Relaxed structures: U3O8

In U3O8, a fraction x of the U atoms was replaced by La. Every composition used one cell of 11 atoms with 3 of these sites, and the atoms and the lattice relaxed.

La3O8 (P-31m), unstable to distortion according to a learned potential, relaxed in r2SCAN (VASP):
{"group": "P-31m", "cell": {"a": 6.758, "c": 4.78}, "sites": [["La", "1a", 0, 0, 0], ["La", "2c", "1/3", "2/3", 0], ["O", "2d", "1/3", "2/3", 0.5], ["O", "6k", 0, 0.32, 0.1972]]}
